Relaxed structures: Li2S

In strained Li2S, one S atom in 8 was replaced by P, Br or Bi. All runs used one cell of 24 atoms, in which the atoms and the lattice normal to the strained plane relaxed.

Li2S (Immm), under +3.6% of biaxial strain in the (110) plane, relaxed in PBE (GPAW):
{"group": "Immm", "cell": {"a": 3.996, "b": 4.177, "c": 5.907}, "sites": [["Li", "4j", 0, 0.5, 0.2483], ["S", "2a", 0, 0, 0]]}

P substituting for S in Li2S (Immm), under +3.6% of biaxial strain in the (110) plane, 1 in 8, spin-polarized, relaxed in PBE (GPAW):
{"group": "Immm", "cell": {"a": 7.989, "b": 8.353, "c": 11.813}, "sites": [["Li", "8l", 0, 0.2486, 0.3761], ["Li", "8l", 0, 0.2511, 0.1247], ["Li", "8m", 0.2476, 0.5, 0.3672], ["Li", "8m", 0.2496, 0.5, 0.1244], ["P", "2a", 0, 0, 0], ["S", "2b", 0, 0.5, 0.5], ["S", "2c", 0, 0, 0.5], ["S", "2d", 0, 0.5, 0], ["S", "8k", 0.25, 0.25, 0.25]]}

Br substituting for S in Li2S (Immm), under +3.6% of biaxial strain in the (110) plane, 1 in 8, spin-polarized, relaxed in PBE (GPAW):
{"group": "Immm", "cell": {"a": 8.094, "b": 8.353, "c": 11.813}, "sites": [["Br", "2a", 0, 0, 0], ["Li", "8l", 0, 0.2455, 0.3784], ["Li", "8l", 0, 0.2722, 0.1349], ["Li", "8m", 0.2286, 0.5, 0.3628], ["Li", "8m", 0.2451, 0, 0.3774], ["S", "2b", 0, 0.5, 0.5], ["S", "2c", 0, 0, 0.5], ["S", "2d", 0, 0.5, 0], ["S", "8k", 0.25, 0.25, 0.25]]}

Bi substituting for S in Li2S (Immm), under +3.6% of biaxial strain in the (110) plane, 1 in 8, spin-polarized, relaxed in PBE (GPAW):
{"group": "Immm", "cell": {"a": 8.234, "b": 8.353, "c": 11.813}, "sites": [["Bi", "2a", 0, 0, 0], ["Li", "8l", 0, 0.2462, 0.3771], ["Li", "8l", 0, 0.2676, 0.1335], ["Li", "8m", 0.2315, 0.5, 0.3641], ["Li", "8m", 0.2466, 0, 0.3771], ["S", "2b", 0, 0.5, 0.5], ["S", "2c", 0, 0, 0.5], ["S", "2d", 0, 0.5, 0], ["S", "8k", 0.25, 0.25, 0.25]]}
